Relaxed structures: Sb

The amount of Au in Sb was varied, by putting it in place of one Sb atom in cells of 54, 32 and 16 atoms. In each cell the atoms and the lattice relaxed.

Sb (R-3m), relaxed in HSE12s (our DFT code):
{"group": "R-3m", "cell": {"a": 4.314, "c": 11.547}, "sites": [["Sb", "6c", 0, 0, 0.2312]]}

Sb (R-3m), relaxed in optB88-vdW (CP2K):
{"group": "R-3m", "cell": {"a": 4.407, "c": 12.06}, "sites": [["Sb", "6c", 0, 0, 0.2302]]}

Au substituting for Sb in Sb (R-3m), 1.85% Au, relaxed in r2SCAN (our DFT code):
{"group": "R3m", "cell": {"a": 12.94, "c": 34.599}, "sites": [["Au", "3a", 0, 0, 0.9179], ["Sb", "3a", 0, 0, 0.0802], ["Sb", "3a", 0, 0, 0.2566], ["Sb", "3a", 0, 0, 0.4108], ["Sb", "3a", 0, 0, 0.5893], ["Sb", "3a", 0, 0, 0.7412], ["Sb", "9b", 0.1041, 0.2082, 0.8594], ["Sb", "9b", 0.1063, 0.5531, 0.3649], ["Sb", "9b", 0.1087, 0.5544, 0.188], ["Sb", "9b", 0.1097, 0.2194, 0.0339], ["Sb", "9b", 0.1103, 0.5552, 0.034], ["Sb", "9b", 0.1105, 0.221, 0.1888], ["Sb", "9b", 0.2094, 0.1047, 0.9624], ["Sb", "9b", 0.2187, 0.1094, 0.8114], ["Sb", "9b", 0.2194, 0.4387, 0.8131], ["Sb", "9b", 0.2214, 0.4429, 0.9666], ["Sb", "9b", 0.2216, 0.1108, 0.6333], ["Sb", "9b", 0.2216, 0.4433, 0.1448], ["Sb", "18c", 0.0001, 0.335, 0.2563], ["Sb", "18c", 0.0018, 0.3349, 0.7441]]}

Au substituting for Sb in Sb (R-3m), 1.85% Au, relaxed in PBEsol (our DFT code):
{"group": "R3m", "cell": {"a": 12.881, "c": 32.887}, "sites": [["Au", "3a", 0, 0, 0.9167], ["Sb", "3a", 0, 0, 0.0838], ["Sb", "3a", 0, 0, 0.2556], ["Sb", "3a", 0, 0, 0.4124], ["Sb", "3a", 0, 0, 0.5866], ["Sb", "3a", 0, 0, 0.7418], ["Sb", "9b", 0.1023, 0.2045, 0.861], ["Sb", "9b", 0.1045, 0.5522, 0.3627], ["Sb", "9b", 0.1078, 0.5539, 0.1894], ["Sb", "9b", 0.1086, 0.2173, 0.0327], ["Sb", "9b", 0.1099, 0.5549, 0.0325], ["Sb", "9b", 0.1108, 0.2217, 0.1908], ["Sb", "9b", 0.208, 0.104, 0.9646], ["Sb", "9b", 0.2188, 0.4375, 0.8119], ["Sb", "9b", 0.2189, 0.1094, 0.8085], ["Sb", "9b", 0.2211, 0.1106, 0.6344], ["Sb", "9b", 0.2214, 0.4428, 0.9686], ["Sb", "9b", 0.2217, 0.4434, 0.1433], ["Sb", "18c", 0.0011, 0.3341, 0.5878], ["Sb", "18c", 0.0022, 0.3349, 0.7459]]}

Au substituting for Sb in Sb (R-3m), 1.85% Au, relaxed in HSE06 (our DFT code):
{"group": "R3m", "cell": {"a": 12.87, "c": 34.472}, "sites": [["Au", "3a", 0, 0, 0.0795], ["Sb", "3a", 0, 0, 0.2588], ["Sb", "3a", 0, 0, 0.4108], ["Sb", "3a", 0, 0, 0.5893], ["Sb", "3a", 0, 0, 0.7434], ["Sb", "3a", 0, 0, 0.9206], ["Sb", "9b", 0.1056, 0.5528, 0.5202], ["Sb", "9b", 0.106, 0.2119, 0.0372], ["Sb", "9b", 0.1094, 0.2188, 0.1887], ["Sb", "9b", 0.1096, 0.5548, 0.3669], ["Sb", "9b", 0.1101, 0.5551, 0.1884], ["Sb", "9b", 0.1108, 0.2215, 0.3669], ["Sb", "9b", 0.2105, 0.1053, 0.1412], ["Sb", "9b", 0.2197, 0.1099, 0.9664], ["Sb", "9b", 0.2198, 0.4395, 0.9683], ["Sb", "9b", 0.221, 0.442, 0.1453], ["Sb", "9b", 0.2216, 0.1108, 0.811], ["Sb", "9b", 0.2219, 0.4437, 0.2994], ["Sb", "18c", 0.0002, 0.3319, 0.9227], ["Sb", "18c", 0.0019, 0.3339, 0.077]]}

Au substituting for Sb in Sb (R-3m), 1.85% Au, relaxed in HSE12s (our DFT code):
{"group": "R3m", "cell": {"a": 12.868, "c": 34.464}, "sites": [["Au", "3a", 0, 0, 0.9215], ["Sb", "3a", 0, 0, 0.079], ["Sb", "3a", 0, 0, 0.2566], ["Sb", "3a", 0, 0, 0.4106], ["Sb", "3a", 0, 0, 0.5893], ["Sb", "3a", 0, 0, 0.7412], ["Sb", "9b", 0.1059, 0.2118, 0.8584], ["Sb", "9b", 0.1065, 0.5532, 0.3651], ["Sb", "9b", 0.1088, 0.5544, 0.188], ["Sb", "9b", 0.11, 0.22, 0.0336], ["Sb", "9b", 0.1104, 0.5552, 0.034], ["Sb", "9b", 0.1108, 0.2217, 0.1889], ["Sb", "9b", 0.2129, 0.1064, 0.9629], ["Sb", "9b", 0.219, 0.1095, 0.8114], ["Sb", "9b", 0.2197, 0.4393, 0.8132], ["Sb", "9b", 0.2215, 0.4429, 0.9663], ["Sb", "9b", 0.2216, 0.1108, 0.6331], ["Sb", "9b", 0.2217, 0.4435, 0.145], ["Sb", "18c", 0.0006, 0.3353, 0.2564], ["Sb", "18c", 0.0016, 0.3347, 0.7439]]}

Au substituting for Sb in Sb (R-3m), 1.85% Au, relaxed in optB88-vdW (CP2K):
{"group": "R3m", "cell": {"a": 13.151, "c": 36.011}, "sites": [["Au", "3a", 0, 0, 0.0819], ["Sb", "3a", 0, 0, 0.2594], ["Sb", "3a", 0, 0, 0.4101], ["Sb", "3a", 0, 0, 0.5896], ["Sb", "3a", 0, 0, 0.7429], ["Sb", "3a", 0, 0, 0.9208], ["Sb", "9b", 0.1044, 0.2088, 0.0383], ["Sb", "9b", 0.1054, 0.5527, 0.5195], ["Sb", "9b", 0.1093, 0.2186, 0.1878], ["Sb", "9b", 0.1097, 0.5548, 0.3673], ["Sb", "9b", 0.11, 0.555, 0.1879], ["Sb", "9b", 0.1109, 0.2218, 0.3672], ["Sb", "9b", 0.2095, 0.1047, 0.1412], ["Sb", "9b", 0.2196, 0.1098, 0.9658], ["Sb", "9b", 0.2198, 0.4397, 0.9679], ["Sb", "9b", 0.2212, 0.4424, 0.1456], ["Sb", "9b", 0.2215, 0.1107, 0.8115], ["Sb", "9b", 0.2219, 0.4439, 0.2988], ["Sb", "18c", 0.0005, 0.3319, 0.9232], ["Sb", "18c", 0.0017, 0.3337, 0.0766]]}

Au substituting for Sb in Sb (R-3m), 3.12% Au, relaxed in r2SCAN (our DFT code):
{"group": "R3m", "cell": {"a": 17.192, "c": 11.573}, "sites": [["Au", "3a", 0, 0, 0.2455], ["Sb", "3a", 0, 0, 0.7675], ["Sb", "9b", 0.0798, 0.1597, 0.4236], ["Sb", "9b", 0.083, 0.1659, 0.8996], ["Sb", "9b", 0.1584, 0.0792, 0.1123], ["Sb", "9b", 0.1655, 0.0828, 0.5628], ["Sb", "9b", 0.1667, 0.3333, 0.1014], ["Sb", "9b", 0.1669, 0.3337, 0.5655], ["Sb", "18c", 0.0837, 0.4151, 0.8978], ["Sb", "18c", 0.0848, 0.4173, 0.434]]}

Au substituting for Sb in Sb (R-3m), 3.12% Au, relaxed in PBEsol (our DFT code):
{"group": "R3m", "cell": {"a": 17.098, "c": 11.03}, "sites": [["Au", "3a", 0, 0, 0.2503], ["Sb", "3a", 0, 0, 0.7628], ["Sb", "9b", 0.0787, 0.1575, 0.4175], ["Sb", "9b", 0.0831, 0.1661, 0.9046], ["Sb", "9b", 0.1578, 0.0789, 0.1065], ["Sb", "9b", 0.1656, 0.0828, 0.5685], ["Sb", "9b", 0.1669, 0.3337, 0.0964], ["Sb", "9b", 0.1671, 0.3341, 0.5719], ["Sb", "18c", 0.0834, 0.4152, 0.9027], ["Sb", "18c", 0.085, 0.417, 0.4292]]}

Au substituting for Sb in Sb (R-3m), 3.12% Au, relaxed in HSE06 (our DFT code):
{"group": "R3m", "cell": {"a": 17.092, "c": 11.53}, "sites": [["Au", "3a", 0, 0, 0.2423], ["Sb", "3a", 0, 0, 0.7674], ["Sb", "9b", 0, 0.5, 0.7683], ["Sb", "9b", 0.0802, 0.1603, 0.425], ["Sb", "9b", 0.083, 0.166, 0.8995], ["Sb", "9b", 0.1596, 0.0798, 0.1107], ["Sb", "9b", 0.1656, 0.0828, 0.5634], ["Sb", "9b", 0.1669, 0.3338, 0.5664], ["Sb", "18c", 0.0837, 0.415, 0.8975], ["Sb", "18c", 0.0849, 0.4172, 0.4342]]}

Au substituting for Sb in Sb (R-3m), 3.12% Au, relaxed in HSE12s (our DFT code):
{"group": "R3m", "cell": {"a": 17.092, "c": 11.532}, "sites": [["Au", "3a", 0, 0, 0.2397], ["Sb", "3a", 0, 0, 0.7678], ["Sb", "9b", 0.0001, 0.5001, 0.7687], ["Sb", "9b", 0.0805, 0.1611, 0.426], ["Sb", "9b", 0.083, 0.1659, 0.8993], ["Sb", "9b", 0.1602, 0.0801, 0.1108], ["Sb", "9b", 0.1656, 0.0828, 0.5632], ["Sb", "9b", 0.1668, 0.3336, 0.566], ["Sb", "18c", 0.0838, 0.415, 0.8972], ["Sb", "18c", 0.085, 0.4172, 0.4346]]}

Au substituting for Sb in Sb (R-3m), 3.12% Au, relaxed in optB88-vdW (CP2K):
{"group": "R3m", "cell": {"a": 17.478, "c": 12.003}, "sites": [["Au", "3a", 0, 0, 0.2485], ["Sb", "3a", 0, 0, 0.7686], ["Sb", "9b", 0.0001, 0.5, 0.7691], ["Sb", "9b", 0.0799, 0.1598, 0.4251], ["Sb", "9b", 0.083, 0.1661, 0.8978], ["Sb", "9b", 0.158, 0.079, 0.1133], ["Sb", "9b", 0.1654, 0.0827, 0.5611], ["Sb", "9b", 0.1672, 0.3344, 0.5646], ["Sb", "18c", 0.0836, 0.4153, 0.8965], ["Sb", "18c", 0.0846, 0.4172, 0.4352]]}

Au substituting for Sb in Sb (R-3m), 6.25% Au, relaxed in r2SCAN (our DFT code):
{"group": "R3m", "cell": {"a": 8.569, "c": 22.463}, "sites": [["Au", "3a", 0, 0, 0.8763], ["Sb", "3a", 0, 0, 0.1172], ["Sb", "3a", 0, 0, 0.3784], ["Sb", "3a", 0, 0, 0.617], ["Sb", "9b", 0.0026, 0.5013, 0.3836], ["Sb", "9b", 0.004, 0.502, 0.8841], ["Sb", "9b", 0.0147, 0.5074, 0.6143], ["Sb", "9b", 0.1731, 0.3462, 0.455]]}

Au substituting for Sb in Sb (R-3m), 6.25% Au, relaxed in PBEsol (our DFT code):
{"group": "R3m", "cell": {"a": 8.514, "c": 21.636}, "sites": [["Au", "3a", 0, 0, 0.8745], ["Sb", "3a", 0, 0, 0.1191], ["Sb", "3a", 0, 0, 0.3755], ["Sb", "3a", 0, 0, 0.6189], ["Sb", "9b", 0.0025, 0.5012, 0.3809], ["Sb", "9b", 0.0033, 0.5017, 0.8812], ["Sb", "9b", 0.016, 0.508, 0.6169], ["Sb", "9b", 0.1748, 0.3497, 0.4583]]}

Au substituting for Sb in Sb (R-3m), 6.25% Au, relaxed in HSE06 (our DFT code):
{"group": "R3m", "cell": {"a": 8.517, "c": 22.474}, "sites": [["Au", "3a", 0, 0, 0.1233], ["Sb", "3a", 0, 0, 0.3834], ["Sb", "3a", 0, 0, 0.6217], ["Sb", "3a", 0, 0, 0.8831], ["Sb", "9b", 0.0115, 0.5057, 0.8789], ["Sb", "9b", 0.168, 0.3361, 0.9495], ["Sb", "9b", 0.169, 0.338, 0.4487], ["Sb", "9b", 0.1737, 0.3474, 0.7191]]}

Au substituting for Sb in Sb (R-3m), 6.25% Au, relaxed in HSE12s (our DFT code):
{"group": "R3m", "cell": {"a": 8.514, "c": 22.51}, "sites": [["Au", "3a", 0, 0, 0.1226], ["Sb", "3a", 0, 0, 0.3837], ["Sb", "3a", 0, 0, 0.6212], ["Sb", "3a", 0, 0, 0.8833], ["Sb", "9b", 0.0108, 0.5054, 0.8793], ["Sb", "9b", 0.1681, 0.3362, 0.9494], ["Sb", "9b", 0.1691, 0.3382, 0.4485], ["Sb", "9b", 0.1734, 0.3468, 0.7192]]}

Au substituting for Sb in Sb (R-3m), 6.25% Au, relaxed in optB88-vdW (CP2K):
{"group": "R3m", "cell": {"a": 8.708, "c": 23.489}, "sites": [["Au", "3a", 0, 0, 0.8767], ["Sb", "3a", 0, 0, 0.1165], ["Sb", "3a", 0, 0, 0.3809], ["Sb", "3a", 0, 0, 0.6163], ["Sb", "9b", 0.0025, 0.5012, 0.3849], ["Sb", "9b", 0.0038, 0.5019, 0.8853], ["Sb", "9b", 0.0162, 0.5081, 0.6126], ["Sb", "9b", 0.1724, 0.3447, 0.4538]]}
